Relaxed structures: NaCuO

One point defect at a time was put into NaCuO: O vacancy; Cu vacancy. The perfect cell has 36 atoms. Its lattice was held, and the atoms relaxed.

NaCuO (I4/mmm), relaxed in PBEsol (GPAW):
{"group": "I4/mmm", "cell": {"a": 8.764, "c": 4.682}, "sites": [["Cu", "8h", 0.1488, 0.1488, 0.5], ["Na", "8i", 0, 0.325, 0], ["O", "8j", 0, 0.2959, 0.5]]}

A neutral O vacancy in NaCuO (I4/mmm), 36-atom cell, relaxed in PBEsol (GPAW):
{"group": "Imm2", "cell": {"a": 8.764, "b": 14.046, "c": 8.764}, "sites": [["Cu", "4c", 0.1312, 0, 0.1457], ["Cu", "4c", 0.1486, 0, 0.8526], ["Cu", "8e", 0.1492, 0.3341, 0.148], ["Cu", "8e", 0.1496, 0.3339, 0.8508], ["Na", "2b", 0, 0.5, 0.3286], ["Na", "2b", 0, 0.5, 0.6745], ["Na", "4c", 0.1828, 0, 0.505], ["Na", "4d", 0, 0.1668, 0.6752], ["Na", "4d", 0, 0.1677, 0.3199], ["Na", "8e", 0.1761, 0.3339, 0.5009], ["O", "2a", 0, 0, 0.7039], ["O", "4c", 0.2063, 0.5, 0.5033], ["O", "4d", 0, 0.3333, 0.7046], ["O", "4d", 0, 0.3339, 0.2947], ["O", "8e", 0.2028, 0.1658, 0.4994]]}

A neutral Cu vacancy in NaCuO (I4/mmm), 36-atom cell, spin-polarized, relaxed in PBEsol (GPAW):
{"group": "Fmm2", "cell": {"a": 12.395, "b": 14.046, "c": 12.395}, "sites": [["Cu", "4a", 0, 0, 0.9694], ["Cu", "8c", 0, 0.1702, 0.4787], ["Cu", "8c", 0, 0.1703, 0.1839], ["Cu", "8d", 0.1468, 0, 0.8313], ["Cu", "16e", 0.1489, 0.1687, 0.3326], ["Na", "8d", 0.1569, 0, 0.1716], ["Na", "8d", 0.1607, 0, 0.5047], ["Na", "16e", 0.1608, 0.1622, 0.6719], ["Na", "16e", 0.164, 0.1666, 0.9968], ["O", "8d", 0.147, 0, 0.9799], ["O", "8d", 0.1602, 0, 0.6898], ["O", "16e", 0.1472, 0.1695, 0.1849], ["O", "16e", 0.1475, 0.1667, 0.4804]]}
